Relaxed structures: Ge2Sn4SiC

A uniaxial stress strained Ge2Sn4SiC along [100]. Positive strain is tensile. Indices refer to the conventional cell of the ordered crystal (Amm2). The atoms and the rest of the lattice relaxed, so that the only stress is the imposed one.

Ge2Sn4SiC (Amm2), relaxed in r2SCAN+D3(BJ)-ATM (our DFT code):
{"group": "Amm2", "cell": {"a": 4.104, "b": 8.229, "c": 11.758}, "sites": [["C", "2a", 0, 0, 0.76], ["Ge", "4d", 0, 0.2086, 0.8579], ["Si", "2b", 0.5, 0, 0.1263], ["Sn", "2a", 0, 0, 0.2521], ["Sn", "2b", 0.5, 0, 0.6548], ["Sn", "4e", 0.5, 0.2396, 0.9955]]}

Ge2Sn4SiC (Amm2), relaxed in MS0 (VASP):
{"group": "Amm2", "cell": {"a": 4.129, "b": 8.228, "c": 11.78}, "sites": [["C", "2a", 0, 0, 0.7632], ["Ge", "4d", 0, 0.2119, 0.8575], ["Si", "2b", 0.5, 0, 0.1237], ["Sn", "2a", 0, 0, 0.2491], ["Sn", "2b", 0.5, 0, 0.6584], ["Sn", "4e", 0.5, 0.2436, 0.9953]]}

Ge2Sn4SiC (Amm2), relaxed in HISS (our DFT code):
{"group": "Amm2", "cell": {"a": 4.087, "b": 8.171, "c": 11.697}, "sites": [["C", "2a", 0, 0, 0.7597], ["Ge", "4d", 0, 0.2091, 0.8583], ["Si", "2b", 0.5, 0, 0.1269], ["Sn", "2a", 0, 0, 0.2516], ["Sn", "2b", 0.5, 0, 0.6543], ["Sn", "4e", 0.5, 0.2384, 0.9954]]}

Ge2Sn4SiC (Amm2), relaxed in LDA (CP2K):
{"group": "Amm2", "cell": {"a": 4.05, "b": 8.111, "c": 11.537}, "sites": [["C", "2a", 0, 0, 0.7595], ["Ge", "4d", 0, 0.2084, 0.8582], ["Si", "2b", 0.5, 0, 0.1269], ["Sn", "2a", 0, 0, 0.2525], ["Sn", "2b", 0.5, 0, 0.6538], ["Sn", "4e", 0.5, 0.2393, 0.9954]]}

Ge2Sn4SiC (Amm2), -1.6% uniaxial strain along [100], relaxed in r2SCAN (our DFT code):
{"group": "Amm2", "cell": {"a": 4.059, "b": 8.271, "c": 11.877}, "sites": [["C", "2a", 0, 0, 0.7603], ["Ge", "4d", 0, 0.2085, 0.8573], ["Si", "2b", 0.5, 0, 0.1254], ["Sn", "2a", 0, 0, 0.2527], ["Sn", "2b", 0.5, 0, 0.6546], ["Sn", "4e", 0.5, 0.2394, 0.9962]]}

Ge2Sn4SiC (Amm2), -1.6% uniaxial strain along [100], relaxed in PBEsol (our DFT code):
{"group": "Amm2", "cell": {"a": 4.032, "b": 8.261, "c": 11.836}, "sites": [["C", "2a", 0, 0, 0.7598], ["Ge", "4d", 0, 0.2072, 0.8562], ["Si", "2b", 0.5, 0, 0.1251], ["Sn", "2a", 0, 0, 0.2543], ["Sn", "2b", 0.5, 0, 0.6556], ["Sn", "4e", 0.5, 0.2408, 0.9964]]}

Ge2Sn4SiC (Amm2), -1.6% uniaxial strain along [100], relaxed in r2SCAN+D3(BJ)-ATM (our DFT code):
{"group": "Amm2", "cell": {"a": 4.038, "b": 8.24, "c": 11.844}, "sites": [["C", "2a", 0, 0, 0.7602], ["Ge", "4d", 0, 0.2087, 0.8572], ["Si", "2b", 0.5, 0, 0.1253], ["Sn", "2a", 0, 0, 0.253], ["Sn", "2b", 0.5, 0, 0.6546], ["Sn", "4e", 0.5, 0.2398, 0.9963]]}

Ge2Sn4SiC (Amm2), -1.6% uniaxial strain along [100], relaxed in HSE06 (our DFT code):
{"group": "Amm2", "cell": {"a": 4.044, "b": 8.245, "c": 11.868}, "sites": [["C", "2a", 0, 0, 0.7601], ["Ge", "4d", 0, 0.2088, 0.8571], ["Si", "2b", 0.5, 0, 0.1251], ["Sn", "2a", 0, 0, 0.2524], ["Sn", "2b", 0.5, 0, 0.6551], ["Sn", "4e", 0.5, 0.2396, 0.9966]]}

Ge2Sn4SiC (Amm2), -1.6% uniaxial strain along [100], relaxed in LDA (CP2K):
{"group": "Amm2", "cell": {"a": 3.985, "b": 8.124, "c": 11.623}, "sites": [["C", "2a", 0, 0, 0.7599], ["Ge", "4d", 0, 0.2087, 0.8575], ["Si", "2b", 0.5, 0, 0.1256], ["Sn", "2a", 0, 0, 0.2533], ["Sn", "2b", 0.5, 0, 0.6536], ["Sn", "4e", 0.5, 0.2396, 0.9963]]}

Ge2Sn4SiC (Amm2), -0.8% uniaxial strain along [100], relaxed in r2SCAN (our DFT code):
{"group": "Amm2", "cell": {"a": 4.092, "b": 8.26, "c": 11.839}, "sites": [["C", "2a", 0, 0, 0.7602], ["Ge", "4d", 0, 0.2084, 0.8577], ["Si", "2b", 0.5, 0, 0.126], ["Sn", "2a", 0, 0, 0.2521], ["Sn", "2b", 0.5, 0, 0.6549], ["Sn", "4e", 0.5, 0.2393, 0.9957]]}

Ge2Sn4SiC (Amm2), -0.8% uniaxial strain along [100], relaxed in PBEsol (our DFT code):
{"group": "Amm2", "cell": {"a": 4.065, "b": 8.251, "c": 11.796}, "sites": [["C", "2a", 0, 0, 0.7596], ["Ge", "4d", 0, 0.2071, 0.8566], ["Si", "2b", 0.5, 0, 0.1255], ["Sn", "2a", 0, 0, 0.2538], ["Sn", "2b", 0.5, 0, 0.6559], ["Sn", "4e", 0.5, 0.2407, 0.996]]}

Ge2Sn4SiC (Amm2), -0.8% uniaxial strain along [100], relaxed in r2SCAN+D3(BJ)-ATM (our DFT code):
{"group": "Amm2", "cell": {"a": 4.071, "b": 8.233, "c": 11.804}, "sites": [["C", "2a", 0, 0, 0.7601], ["Ge", "4d", 0, 0.2087, 0.8576], ["Si", "2b", 0.5, 0, 0.1257], ["Sn", "2a", 0, 0, 0.2524], ["Sn", "2b", 0.5, 0, 0.6547], ["Sn", "4e", 0.5, 0.2397, 0.9959]]}

Ge2Sn4SiC (Amm2), -0.8% uniaxial strain along [100], relaxed in HSE06 (our DFT code):
{"group": "Amm2", "cell": {"a": 4.077, "b": 8.236, "c": 11.835}, "sites": [["C", "2a", 0, 0, 0.76], ["Ge", "4d", 0, 0.2089, 0.8575], ["Si", "2b", 0.5, 0, 0.1255], ["Sn", "2a", 0, 0, 0.2518], ["Sn", "2b", 0.5, 0, 0.6553], ["Sn", "4e", 0.5, 0.2396, 0.9962]]}

Ge2Sn4SiC (Amm2), -0.8% uniaxial strain along [100], relaxed in LDA (CP2K):
{"group": "Amm2", "cell": {"a": 4.017, "b": 8.115, "c": 11.582}, "sites": [["C", "2a", 0, 0, 0.7597], ["Ge", "4d", 0, 0.2086, 0.8579], ["Si", "2b", 0.5, 0, 0.1262], ["Sn", "2a", 0, 0, 0.2528], ["Sn", "2b", 0.5, 0, 0.6537], ["Sn", "4e", 0.5, 0.2395, 0.9958]]}

Ge2Sn4SiC (Amm2), +0.8% uniaxial strain along [100], relaxed in r2SCAN (our DFT code):
{"group": "Amm2", "cell": {"a": 4.158, "b": 8.251, "c": 11.754}, "sites": [["C", "2a", 0, 0, 0.7598], ["Ge", "4d", 0, 0.2081, 0.8583], ["Si", "2b", 0.5, 0, 0.1272], ["Sn", "2a", 0, 0, 0.2515], ["Sn", "2b", 0.5, 0, 0.655], ["Sn", "4e", 0.5, 0.2389, 0.9949]]}

Ge2Sn4SiC (Amm2), +0.8% uniaxial strain along [100], relaxed in PBEsol (our DFT code):
{"group": "Amm2", "cell": {"a": 4.13, "b": 8.236, "c": 11.696}, "sites": [["C", "2a", 0, 0, 0.7589], ["Ge", "4d", 0, 0.2067, 0.8575], ["Si", "2b", 0.5, 0, 0.127], ["Sn", "2a", 0, 0, 0.253], ["Sn", "2b", 0.5, 0, 0.6562], ["Sn", "4e", 0.5, 0.2402, 0.995]]}

Ge2Sn4SiC (Amm2), +0.8% uniaxial strain along [100], relaxed in r2SCAN+D3(BJ)-ATM (our DFT code):
{"group": "Amm2", "cell": {"a": 4.137, "b": 8.225, "c": 11.712}, "sites": [["C", "2a", 0, 0, 0.7599], ["Ge", "4d", 0, 0.2085, 0.8583], ["Si", "2b", 0.5, 0, 0.1268], ["Sn", "2a", 0, 0, 0.2516], ["Sn", "2b", 0.5, 0, 0.655], ["Sn", "4e", 0.5, 0.2396, 0.995]]}

Ge2Sn4SiC (Amm2), +0.8% uniaxial strain along [100], relaxed in HSE06 (our DFT code):
{"group": "Amm2", "cell": {"a": 4.142, "b": 8.219, "c": 11.751}, "sites": [["C", "2a", 0, 0, 0.7593], ["Ge", "4d", 0, 0.2083, 0.8583], ["Si", "2b", 0.5, 0, 0.1273], ["Sn", "2a", 0, 0, 0.2513], ["Sn", "2b", 0.5, 0, 0.6553], ["Sn", "4e", 0.5, 0.2387, 0.9951]]}

Ge2Sn4SiC (Amm2), +0.8% uniaxial strain along [100], relaxed in LDA (CP2K):
{"group": "Amm2", "cell": {"a": 4.082, "b": 8.103, "c": 11.501}, "sites": [["C", "2a", 0, 0, 0.7596], ["Ge", "4d", 0, 0.2085, 0.8585], ["Si", "2b", 0.5, 0, 0.1271], ["Sn", "2a", 0, 0, 0.2519], ["Sn", "2b", 0.5, 0, 0.6542], ["Sn", "4e", 0.5, 0.2395, 0.995]]}

Ge2Sn4SiC (Amm2), +1.6% uniaxial strain along [100], relaxed in r2SCAN (our DFT code):
{"group": "Amm2", "cell": {"a": 4.191, "b": 8.245, "c": 11.716}, "sites": [["C", "2a", 0, 0, 0.7599], ["Ge", "4d", 0, 0.2081, 0.8586], ["Si", "2b", 0.5, 0, 0.1275], ["Sn", "2a", 0, 0, 0.251], ["Sn", "2b", 0.5, 0, 0.6554], ["Sn", "4e", 0.5, 0.239, 0.9945]]}

Ge2Sn4SiC (Amm2), +1.6% uniaxial strain along [100], relaxed in PBEsol (our DFT code):
{"group": "Amm2", "cell": {"a": 4.163, "b": 8.232, "c": 11.643}, "sites": [["C", "2a", 0, 0, 0.7586], ["Ge", "4d", 0, 0.2065, 0.8578], ["Si", "2b", 0.5, 0, 0.1275], ["Sn", "2a", 0, 0, 0.2526], ["Sn", "2b", 0.5, 0, 0.6565], ["Sn", "4e", 0.5, 0.2403, 0.9945]]}

Ge2Sn4SiC (Amm2), +1.6% uniaxial strain along [100], relaxed in r2SCAN+D3(BJ)-ATM (our DFT code):
{"group": "Amm2", "cell": {"a": 4.17, "b": 8.224, "c": 11.664}, "sites": [["C", "2a", 0, 0, 0.7598], ["Ge", "4d", 0, 0.2083, 0.8586], ["Si", "2b", 0.5, 0, 0.1274], ["Sn", "2a", 0, 0, 0.2513], ["Sn", "2b", 0.5, 0, 0.6551], ["Sn", "4e", 0.5, 0.2394, 0.9946]]}

Ge2Sn4SiC (Amm2), +1.6% uniaxial strain along [100], relaxed in MS0 (VASP):
{"group": "Amm2", "cell": {"a": 4.195, "b": 8.218, "c": 11.707}, "sites": [["C", "2a", 0, 0, 0.7631], ["Ge", "4d", 0, 0.2118, 0.8576], ["Si", "2b", 0.5, 0, 0.1248], ["Sn", "2a", 0, 0, 0.2486], ["Sn", "2b", 0.5, 0, 0.6589], ["Sn", "4e", 0.5, 0.2435, 0.9947]]}

Ge2Sn4SiC (Amm2), +1.6% uniaxial strain along [100], relaxed in HSE06 (our DFT code):
{"group": "Amm2", "cell": {"a": 4.175, "b": 8.215, "c": 11.702}, "sites": [["C", "2a", 0, 0, 0.7589], ["Ge", "4d", 0, 0.2079, 0.8587], ["Si", "2b", 0.5, 0, 0.1283], ["Sn", "2a", 0, 0, 0.2512], ["Sn", "2b", 0.5, 0, 0.6551], ["Sn", "4e", 0.5, 0.2382, 0.9945]]}

Ge2Sn4SiC (Amm2), +1.6% uniaxial strain along [100], relaxed in HISS (our DFT code):
{"group": "Amm2", "cell": {"a": 4.153, "b": 8.161, "c": 11.618}, "sites": [["C", "2a", 0, 0, 0.7591], ["Ge", "4d", 0, 0.2084, 0.8589], ["Si", "2b", 0.5, 0, 0.1287], ["Sn", "2a", 0, 0, 0.2513], ["Sn", "2b", 0.5, 0, 0.6541], ["Sn", "4e", 0.5, 0.2376, 0.9945]]}

Ge2Sn4SiC (Amm2), +1.6% uniaxial strain along [100], relaxed in LDA (CP2K):
{"group": "Amm2", "cell": {"a": 4.114, "b": 8.1, "c": 11.459}, "sites": [["C", "2a", 0, 0, 0.7596], ["Ge", "4d", 0, 0.2083, 0.8588], ["Si", "2b", 0.5, 0, 0.1276], ["Sn", "2a", 0, 0, 0.2515], ["Sn", "2b", 0.5, 0, 0.6545], ["Sn", "4e", 0.5, 0.2395, 0.9947]]}

Ge2Sn4SiC (Amm2), +1.6% uniaxial strain along [100], other dimensions held, relaxed in r2SCAN (our DFT code):
{"group": "Amm2", "cell": {"a": 4.191, "b": 8.257, "c": 11.792}, "sites": [["C", "2a", 0, 0, 0.7603], ["Ge", "4d", 0, 0.2082, 0.8586], ["Si", "2b", 0.5, 0, 0.1271], ["Sn", "2a", 0, 0, 0.2507], ["Sn", "2b", 0.5, 0, 0.6555], ["Sn", "4e", 0.5, 0.239, 0.9946]]}

Ge2Sn4SiC (Amm2), +1.6% uniaxial strain along [100], other dimensions held, relaxed in PBEsol (our DFT code):
{"group": "Amm2", "cell": {"a": 4.163, "b": 8.244, "c": 11.746}, "sites": [["C", "2a", 0, 0, 0.7594], ["Ge", "4d", 0, 0.2068, 0.8578], ["Si", "2b", 0.5, 0, 0.127], ["Sn", "2a", 0, 0, 0.252], ["Sn", "2b", 0.5, 0, 0.6567], ["Sn", "4e", 0.5, 0.2402, 0.9947]]}

Ge2Sn4SiC (Amm2), +1.6% uniaxial strain along [100], other dimensions held, relaxed in r2SCAN+D3(BJ)-ATM (our DFT code):
{"group": "Amm2", "cell": {"a": 4.17, "b": 8.229, "c": 11.758}, "sites": [["C", "2a", 0, 0, 0.7604], ["Ge", "4d", 0, 0.2086, 0.8586], ["Si", "2b", 0.5, 0, 0.1269], ["Sn", "2a", 0, 0, 0.2507], ["Sn", "2b", 0.5, 0, 0.6553], ["Sn", "4e", 0.5, 0.2394, 0.9947]]}

Ge2Sn4SiC (Amm2), +1.6% uniaxial strain along [100], other dimensions held, relaxed in HSE06 (our DFT code):
{"group": "Amm2", "cell": {"a": 4.175, "b": 8.231, "c": 11.79}, "sites": [["C", "2a", 0, 0, 0.7596], ["Ge", "4d", 0, 0.2082, 0.8586], ["Si", "2b", 0.5, 0, 0.1276], ["Sn", "2a", 0, 0, 0.2507], ["Sn", "2b", 0.5, 0, 0.6554], ["Sn", "4e", 0.5, 0.2384, 0.9947]]}

Ge2Sn4SiC (Amm2), +1.6% uniaxial strain along [100], other dimensions held, relaxed in LDA (CP2K):
{"group": "Amm2", "cell": {"a": 4.114, "b": 8.112, "c": 11.537}, "sites": [["C", "2a", 0, 0, 0.7601], ["Ge", "4d", 0, 0.2085, 0.8588], ["Si", "2b", 0.5, 0, 0.1272], ["Sn", "2a", 0, 0, 0.2511], ["Sn", "2b", 0.5, 0, 0.6546], ["Sn", "4e", 0.5, 0.2394, 0.9948]]}
